Relaxed structures: NaLaHf2O6

The crystal structure of NaLaHf2O6 was changed from Amm2 to Fm-3m or Cm. The composition was held, and the atoms and the lattice relaxed within each structure's symmetry.

NaLaHf2O6 (Fm-3m), unstable to distortion according to a learned potential, relaxed in PBE (VASP):
{"group": "Fm-3m", "cell": {"a": 8.213}, "sites": [["Hf", "8c", 0.25, 0.25, 0.25], ["La", "4a", 0, 0, 0], ["Na", "4b", 0, 0, 0.5], ["O", "24d", 0, 0.25, 0.25]]}
